Computed properties of FeIn2Se4 (I-42m)

The starting structure is a calculated one from the Alexandria database (agm002150614).

How was it computed?
The geometry is from r2SCAN (our DFT code, 500 eV cutoff) under symmetry constraints. Single-point runs followed with the hybrid HSE06 (our DFT code). Values from PBEsol (our DFT code) follow a separate relaxation.

Computing times, on virtual CPUs of a shared AMD EPYC server
Method | k-points | One run
r2SCAN (our DFT code) | 9×9×9 | 2 min on 4 CPUs
r2SCAN (VASP) | 9×9×9 | not given
PBEsol (our DFT code) | 9×9×9 | 97 s on 2 CPUs
MS-B86bl (VASP) | 9×9×9 | not given
r2SCAN+rVV10 (our DFT code) | 9×9×9 | 1.8 min on 2 CPUs
HSE06 (our DFT code) | 5×5×5 | 85 s on 8 CPUs
PBEsol+DMFT (w2dynamics) | 6×6×6 | not given
One run is the wall time to compute the 7-atom cell from scratch, at fixed geometry with those k-points, plus any analysis of its bands, orbitals and charges, which differs between methods. DMFT's k-points and times are for primitive cells, which can have fewer atoms, and one run covers its bands and all the iterations of its loop.

Bulk FeIn2Se4 was computed with parallel spins. At its relaxed geometry under PBEsol, the lower of two antiparallel starts ends within 15 meV per magnetic atom, so the true order is left open.

Where are the atoms?
The crystal is tetragonal (I-42m). Its primitive cell in JSON:
{"lattice_angstrom": [[-2.9057, 2.9057, 5.7872], [2.9057, -2.9057, 5.7872], [2.9057, 2.9057, -5.7872]], "species": ["Fe", "Se", "Se", "Se", "Se", "In", "In"], "fractional": [[0.0, 0.0, 0.0], [0.1433, 0.6346, 0.0], [0.3654, 0.3654, 0.5087], [0.6346, 0.1433, 0.0], [0.8567, 0.8567, 0.4913], [0.25, 0.75, 0.5], [0.75, 0.25, 0.5]]}

What is known of its stability?
At 0 K, PBEsol finds no imaginary vibration at the zone centre.

What does the calculation predict?
Band gap (eV): r2SCAN gives 0.02, HSE06 gives 1.40, PBEsol gives 0.00
Formation energy (eV/atom): r2SCAN gives −0.601, PBEsol gives −0.345
Spin moment per atom (μB): r2SCAN gives 0.57, HSE06 gives 0.57, PBEsol gives 0.57
Volume per atom (Å³): r2SCAN gives 27.92, PBEsol gives 26.72

The r2SCAN gap is so narrow that the bands may be crossed or inverted. Dynamical mean-field theory (PBEsol+DMFT in w2dynamics; U = 6.6 eV and J = 0.82 eV on Fe d; a static U of 3 eV on Se p) describes the paramagnet at 600 K. Such results depend on U and J, and some true Mott insulators stay metals. The paramagnet is a bad metal, in which d electrons of Fe scatter too strongly to form quasiparticles, so it has no mass enhancement. It has unscreened d moments of up to 3.8 μB.